Tetragonal BaSrOTe from first principles

BaSrOTe was built from BaSrOS (P4/mmm; itself made from SrO by substitution) by replacing S by Te.

Structure relaxed by PBE in the program Quantum ESPRESSO. Also run on that structure: G0W0@PBE (VASP) and MS2 (GPAW). Relaxed separately: the machine-learned potential MACE-MPA-0+D3(BJ).

Computing times, on virtual CPUs of a shared server
Method | k-points | One run
PBE (Quantum ESPRESSO) | 7×7×4 | not given
MS2 (GPAW) | 7×7×4 | 4 min on 2 CPUs
HSE06@PBE (GPAW) | 4×4×3 | 78 s on 2 CPUs
G0W0@PBE (VASP) | 3×3×2 | not given
MACE-MPA-0+D3(BJ) | n/a | under 1 s on 1 CPU
One run is the wall time to compute the 4-atom cell from scratch, at fixed geometry with those k-points, plus any analysis of its bands, orbitals and charges, which differs between methods.

A machine-learned potential finds that this structure, once disturbed, distorts and gains at least 342 meV per atom. The G0W0@PBE gap is rough, as its k-mesh is coarse. Spin-orbit coupling is left out of the properties listed below, though the crystal holds Te.

Tetragonal, P4/mmm (No. 123), with a = 4.380 Å, c = 6.677 Å
O 1a (0, 0, 0)
Te 1d (1/2, 1/2, 1/2)
Sr 1b (0, 0, 1/2)
Ba 1c (1/2, 1/2, 0)

Ba has 4 O at 3.10 and 2 Te at 3.34 Å; Sr has 2 O at 3.34 and 4 Te at 3.10 Å.

At 0 K, PBE finds it unstable, with imaginary vibration at the zone centre (down to 158i cm⁻¹).

Property | Method and value
Band gap (eV) | PBE gives 1.26, G0W0@PBE gives 2.05, MS2 gives 1.47
Formation energy (eV/atom) | PBE gives −1.708, MACE-MPA-0+D3(BJ) gives −1.832
Volume per atom (Å³) | PBE gives 32.03, MACE-MPA-0+D3(BJ) gives 30.91
Bulk modulus (GPa) | PBE gives 38, MACE-MPA-0+D3(BJ) gives 41
Harmonic-mean electron mass (m_e) | PBE gives 0.322, MS2 gives 0.331
Shear modulus (GPa) | PBE gives 25, MACE-MPA-0+D3(BJ) gives 28

In PBE the gap is direct. The hybrid HSE06@PBE in the program GPAW disagrees on the band gap, giving 2.73 eV.